Computed properties of CeAsSb (P4/nmm)

CeAsSb was built from UAsSb (P4/nmm) by replacing U by Ce.

Method
We optimised the atoms and lattice with plane-wave PBEsol in VASP, keeping the symmetry. We then ran the hybrid HSE06 (our DFT code) and PBEsol+SOC (VASP) on the result. For comparison we relaxed it with the machine-learned potential PET-OMat-S.

Computing times, on virtual CPUs of a shared AMD EPYC server
Method | k-points | One run
PBEsol (VASP) | 8×8×2 | not given
PBEsol+SOC (VASP) | 8×8×2 | not given
r2SCAN (our DFT code) | 8×8×2 | 99 s on 1 CPU
HSE06 (our DFT code) | 8×8×2 | 3 min on 12 CPUs
PET-OMat-S | n/a | under 1 s on 1 CPU
One run is the wall time to compute the 12-atom cell from scratch, at fixed geometry with those k-points, plus any analysis of its bands, orbitals and charges, which differs between methods.

HSE06 tends to make a metal's bands too wide and its moments too large, so a GGA is often nearer to measurement. The density of states is a broadened average over interpolated bands, and can be 20% or more from the value at the Fermi level itself. A review of the runs doubts the density of states from PBEsol (VASP), PBEsol+SOC (VASP) and r2SCAN (our DFT code), as the average over energy may be far from the value at the Fermi level itself, and can even change the other way.

Structure
Tetragonal, P4/nmm (No. 129, origin choice 1), with a = 4.172 Å, c = 8.431 Å
As 2c (0, 1/2, 0.352)
Sb 2a (0, 0, 0)
Ce 2c (1/2, 0, 0.305)

Stability
At 0 K, r2SCAN in our DFT code finds no imaginary vibration at the zone centre.

Properties
Property | Method and value
Formation energy (eV/atom) | PBEsol gives −0.936, PET-OMat-S gives −0.936
Volume per atom (Å³) | PBEsol gives 24.46, PET-OMat-S gives 25.58
Bulk modulus (GPa) | PET-OMat-S gives 71
Density of states within 0.4 eV of E_F (states/eV per atom) | HSE06 gives 0.40, PBEsol+SOC gives 1.60
Shear modulus (GPa) | PET-OMat-S gives 42
Debye temperature from elasticity (K) | PET-OMat-S gives 271

It has no band gap in PBEsol, and the states at the Fermi level are mainly Ce f. It has none in HSE06 either.